Relaxed structures: In5GaSb6

In In5GaSb6, every Ga atom was replaced by B, Al or Au. Each began in the structure of In5GaSb6, and the atoms and the lattice relaxed within its symmetry.

In5GaSb6 (C222), relaxed in PBEsol (VASP):
{"group": "C222", "cell": {"a": 6.453, "b": 19.349, "c": 6.453}, "sites": [["Ga", "2b", 0, 0.5, 0], ["In", "2d", 0, 0, 0.5], ["In", "4g", 0, 0.1661, 0], ["In", "4h", 0, 0.3364, 0.5], ["Sb", "4k", 0.25, 0.25, 0.7449], ["Sb", "8l", 0.2409, 0.4205, 0.2386]]}

In5BSb6 (C222), relaxed in PBEsol (VASP):
{"group": "C222", "cell": {"a": 6.295, "b": 18.847, "c": 6.314}, "sites": [["B", "2b", 0, 0.5, 0], ["In", "2d", 0, 0, 0.5], ["In", "4g", 0, 0.1645, 0], ["In", "4h", 0, 0.3439, 0.5], ["Sb", "4k", 0.25, 0.25, 0.7322], ["Sb", "8l", 0.2182, 0.4291, 0.2113]]}

In5AlSb6 (C222), relaxed in PBEsol (VASP):
{"group": "C222", "cell": {"a": 6.459, "b": 19.371, "c": 6.459}, "sites": [["Al", "2b", 0, 0.5, 0], ["In", "2d", 0, 0, 0.5], ["In", "4g", 0, 0.1662, 0], ["In", "4h", 0, 0.336, 0.5], ["Sb", "4k", 0.25, 0.25, 0.7458], ["Sb", "8l", 0.2419, 0.4201, 0.2399]]}

In5AuSb6 (C222), relaxed in PBEsol (VASP):
{"group": "C222", "cell": {"a": 6.405, "b": 19.543, "c": 6.437}, "sites": [["Au", "2b", 0, 0.5, 0], ["In", "2d", 0, 0, 0.5], ["In", "4g", 0, 0.1652, 0], ["In", "4h", 0, 0.3361, 0.5], ["Sb", "4k", 0.25, 0.25, 0.7473], ["Sb", "8l", 0.2389, 0.4211, 0.2377]]}

In5AuSb6 (C222), held on the lattice of In5GaSb6, relaxed in r2SCAN (VASP):
{"group": "C222", "cell": {"a": 6.489, "b": 19.448, "c": 6.49}, "sites": [["Au", "2b", 0, 0.5, 0], ["In", "2d", 0, 0, 0.5], ["In", "4g", 0, 0.1651, 0], ["In", "4h", 0, 0.3363, 0.5], ["Sb", "4k", 0.25, 0.25, 0.7471], ["Sb", "8l", 0.2399, 0.4211, 0.2385]]}

In5AuSb6 (C222), held on the lattice of In5GaSb6, relaxed in PBEsol (VASP):
{"group": "C222", "cell": {"a": 6.457, "b": 19.339, "c": 6.456}, "sites": [["Au", "2b", 0, 0.5, 0], ["In", "2d", 0, 0, 0.5], ["In", "4g", 0, 0.1651, 0], ["In", "4h", 0, 0.3364, 0.5], ["Sb", "4k", 0.25, 0.25, 0.747], ["Sb", "8l", 0.2394, 0.4214, 0.2378]]}
